Relaxed structures: FePt3Ni2

Biaxial strain was applied to FePt3Ni2 in the (001) plane. Positive strain is tensile. Indices refer to the conventional cell of the ordered crystal (P2/m). On the tetragonal axes of the simpler crystal in which Fe and Ni aren't told apart, (001) is of the type {201}. The atoms and the rest of the lattice relaxed, so that the only stress is the imposed one.

FePt3Ni2 (P2/m), -1.6% biaxial strain in the (001) plane, spin-polarized, relaxed in PBEsol (VASP):
{"group": "P2/m", "cell": {"a": 7.608, "b": 2.635, "c": 8.145, "beta": 110.09}, "sites": [["Fe", "2n", 0.4996, 0.5, 0.6728], ["Ni", "1e", 0.5, 0.5, 0], ["Ni", "1f", 0, 0.5, 0.5], ["Ni", "2n", 0.0037, 0.5, 0.166], ["Pt", "2m", 0.2458, 0, 0.7496], ["Pt", "2m", 0.2499, 0, 0.0823], ["Pt", "2m", 0.2538, 0, 0.4182]]}

FePt3Ni2 (P2/m), -0.8% biaxial strain in the (001) plane, spin-polarized, relaxed in PBEsol (VASP):
{"group": "P2/m", "cell": {"a": 7.67, "b": 2.657, "c": 8.093, "beta": 110.16}, "sites": [["Fe", "2n", 0.4993, 0.5, 0.6724], ["Ni", "1e", 0.5, 0.5, 0], ["Ni", "1f", 0, 0.5, 0.5], ["Ni", "2n", 0.0037, 0.5, 0.1658], ["Pt", "2m", 0.246, 0, 0.7495], ["Pt", "2m", 0.2501, 0, 0.0824], ["Pt", "2m", 0.2538, 0, 0.4181]]}

FePt3Ni2 (P2/m), +0.8% biaxial strain in the (001) plane, spin-polarized, relaxed in PBEsol (VASP):
{"group": "P2/m", "cell": {"a": 7.794, "b": 2.699, "c": 8.014, "beta": 110.49}, "sites": [["Fe", "2n", 0.499, 0.5, 0.6721], ["Ni", "1e", 0.5, 0.5, 0], ["Ni", "1f", 0, 0.5, 0.5], ["Ni", "2n", 0.0038, 0.5, 0.1657], ["Pt", "2m", 0.2462, 0, 0.7493], ["Pt", "2m", 0.2503, 0, 0.0824], ["Pt", "2m", 0.2539, 0, 0.4177]]}

FePt3Ni2 (P2/m), +1.6% biaxial strain in the (001) plane, spin-polarized, relaxed in PBEsol (VASP):
{"group": "P2/m", "cell": {"a": 7.855, "b": 2.721, "c": 7.982, "beta": 110.73}, "sites": [["Fe", "2n", 0.4989, 0.5, 0.6718], ["Ni", "1e", 0.5, 0.5, 0], ["Ni", "1f", 0, 0.5, 0.5], ["Ni", "2n", 0.0039, 0.5, 0.1657], ["Pt", "2m", 0.2464, 0, 0.7491], ["Pt", "2m", 0.2504, 0, 0.0823], ["Pt", "2m", 0.2539, 0, 0.4176]]}

FePt3Ni2 (P2/m), +1.6% biaxial strain in the (001) plane, other dimensions held, spin-polarized, relaxed in PBEsol (VASP):
{"group": "P2/m", "cell": {"a": 7.855, "b": 2.721, "c": 8.067, "beta": 110.59}, "sites": [["Fe", "2n", 0.4989, 0.5, 0.6726], ["Ni", "1e", 0.5, 0.5, 0], ["Ni", "1f", 0, 0.5, 0.5], ["Ni", "2n", 0.0041, 0.5, 0.1656], ["Pt", "2m", 0.2462, 0, 0.7492], ["Pt", "2m", 0.2504, 0, 0.0824], ["Pt", "2m", 0.2542, 0, 0.4178]]}
